Trigonal PtPdTe3Se from first principles

The starting structure is that of PdTe2 (P-3m1), with 1/2 of the Pd replaced by Pt and 1/4 of the Te replaced by Se in one ordered arrangement.

How was it computed?
r2SCAN+D3(BJ): meta-GGA DFT (our DFT code), gave the structure
HSE06+D3(BJ): hybrid DFT (our DFT code), at the r2SCAN+D3(BJ) geometry
rVV10: plane-wave DFT (our DFT code), relaxed for itself

Computing times, on virtual CPUs of a shared AMD EPYC server
Method | k-points | One run
r2SCAN+D3(BJ) (our DFT code) | 10×10×3 | 53 s on 1 CPU
r2SCAN+D3(BJ) (GPAW) | 10×10×3 | not given
rVV10 (our DFT code) | 10×10×3 | 39 s on 1 CPU
MS-B86bl (VASP) | 10×10×3 | not given
r2SCAN (VASP) | 10×10×3 | not given
HSE06+D3(BJ) (our DFT code) | 10×10×3 | 2.7 min on 6 CPUs
One run is the wall time to compute the 6-atom cell from scratch, at fixed geometry with those k-points, plus any analysis of its bands, orbitals and charges, which differs between methods.

HSE06+D3(BJ) tends to make a metal's bands too wide and its moments too large, so a GGA is often nearer to measurement. The density of states is a broadened average over interpolated bands, and can be 20% or more from the value at the Fermi level itself.

Where are the atoms?
{"space_group": "P3m1 (No. 156)", "abc_angstrom": [3.984, 3.984, 10.179], "angles": [90, 90, 120], "sites": [["Se", "1b", 0.3333, 0.6667, 0.131], ["Pd", "1a", 0, 0, 0.0106], ["Te", "1c", 0.6667, 0.3333, 0.3567], ["Te", "1b", 0.3333, 0.6667, 0.6299], ["Te", "1c", 0.6667, 0.3333, 0.8779], ["Pt", "1a", 0, 0, 0.4939]]}

What does the calculation predict?
Formation energy (eV/atom): r2SCAN+D3(BJ) gives −0.379, rVV10 gives −0.310
Volume per atom (Å³): r2SCAN+D3(BJ) gives 23.32, rVV10 gives 24.99
Bulk modulus (GPa): rVV10 gives 58
Density of states at E_F (states/eV per atom): r2SCAN+D3(BJ) gives 0.47, HSE06+D3(BJ) gives 0.38, rVV10 gives 0.53
Highest phonon at Γ (cm⁻¹): rVV10 gives 178

It has no band gap in r2SCAN+D3(BJ). It has none in HSE06+D3(BJ) either.

What is known of its stability?
At 0 K, rVV10 finds no imaginary vibration at the zone centre.